Relaxed structures: Ba2Mg3Al

One point defect at a time was put into Ba2Mg3Al: Ba-on-Mg antisite; Mg-on-Ba antisite. The perfect cell has 24 atoms. Its lattice was held, and the atoms relaxed.

A neutral Ba-on-Mg antisite in Ba2Mg3Al (R-3m), 24-atom cell, relaxed in r2SCAN (VASP):
{"group": "C2/m", "cell": {"a": 12.919, "b": 12.837, "c": 9.106, "beta": 90.52}, "sites": [["Al", "4h", 0, 0.2553, 0.5], ["Al", "4i", 0.2273, 0.5, 0.0203], ["Ba", "2a", 0, 0, 0], ["Ba", "4i", 0.1231, 0, 0.6211], ["Ba", "4i", 0.127, 0.5, 0.6291], ["Ba", "8j", 0.1343, 0.254, 0.8708], ["Mg", "2b", 0, 0.5, 0], ["Mg", "4f", 0.25, 0.25, 0.5], ["Mg", "8j", 0.1206, 0.3734, 0.2541], ["Mg", "8j", 0.1238, 0.1351, 0.2736]]}

A neutral Ba-on-Mg antisite in Ba2Mg3Al (R-3m), 24-atom cell, relaxed in PBEsol (VASP):
{"group": "C2/m", "cell": {"a": 12.728, "b": 12.665, "c": 8.978, "beta": 90.4}, "sites": [["Al", "4h", 0, 0.253, 0.5], ["Al", "4i", 0.2328, 0.5, 0.0091], ["Ba", "2a", 0, 0, 0], ["Ba", "4i", 0.1221, 0, 0.6217], ["Ba", "4i", 0.1245, 0.5, 0.6278], ["Ba", "8j", 0.1333, 0.2539, 0.8699], ["Mg", "2b", 0, 0.5, 0], ["Mg", "4f", 0.25, 0.25, 0.5], ["Mg", "8j", 0.1221, 0.3741, 0.2517], ["Mg", "8j", 0.127, 0.1318, 0.2679]]}

A neutral Mg-on-Ba antisite in Ba2Mg3Al (R-3m), 24-atom cell, relaxed in r2SCAN (VASP):
{"group": "R3m", "cell": {"a": 12.837, "c": 15.874}, "sites": [["Al", "3a", 0, 0, 0.0066], ["Al", "9b", 0.003, 0.5015, 0.9975], ["Ba", "3a", 0, 0, 0.6254], ["Ba", "9b", 0.1667, 0.3335, 0.705], ["Ba", "9b", 0.1693, 0.3386, 0.9621], ["Mg", "3a", 0, 0, 0.3789], ["Mg", "9b", 0.0832, 0.1664, 0.1717], ["Mg", "9b", 0.1658, 0.0829, 0.8334], ["Mg", "18c", 0.0012, 0.2461, 0.4967]]}

A neutral Mg-on-Ba antisite in Ba2Mg3Al (R-3m), 24-atom cell, relaxed in PBEsol (VASP):
{"group": "R3m", "cell": {"a": 12.665, "c": 15.626}, "sites": [["Al", "3a", 0, 0, 0.0041], ["Al", "9b", 0.002, 0.501, 0.9984], ["Ba", "3a", 0, 0, 0.625], ["Ba", "9b", 0.1668, 0.3336, 0.7047], ["Ba", "9b", 0.1694, 0.3387, 0.9627], ["Mg", "3a", 0, 0, 0.3761], ["Mg", "9b", 0.0831, 0.1662, 0.1714], ["Mg", "9b", 0.166, 0.083, 0.8333], ["Mg", "18c", 0.0009, 0.2468, 0.4973]]}
